Relaxed structures: Bi2Sb2SeTe5

In a sheet of Bi2Sb2SeTe5, every Sb atom was replaced by Sc or In. Each began in the structure of Bi2Sb2SeTe5, and the atoms and the in-plane lattice relaxed within its symmetry.

A sheet of Bi2Sc2SeTe5, relaxed in PBEsol:
10
Lattice="-7.2062 0 0 0 -4.1704 0 0 0 20.4032" pbc="T T F"
Te -4.817 0 6.685
Te -1.203 -2.085 6.843
Sc -5.915 -2.085 8.23
Sc -2.499 0 8.277
Se -3.617 -2.085 9.909
Te -0.007 0 9.986
Bi -4.754 0 11.961
Bi -1.229 -2.085 12.083
Te -5.971 -2.085 13.736
Te -2.416 0 13.88

A sheet of Bi2In2SeTe5, relaxed in PBEsol:
10
Lattice="-7.4775 0 0 0 -4.1951 0 0 0 20.47" pbc="T T F"
Te -1.528 -2.098 6.742
Te -5.021 0 6.784
In -6.497 -2.098 8.007
In -2.639 0 8.406
Te -7.35 0 10.043
Se -3.516 -2.098 10.17
Bi -4.861 0 12.044
Bi -1.209 -2.098 12.077
Te -6.099 -2.098 13.785
Te -2.406 0 13.861
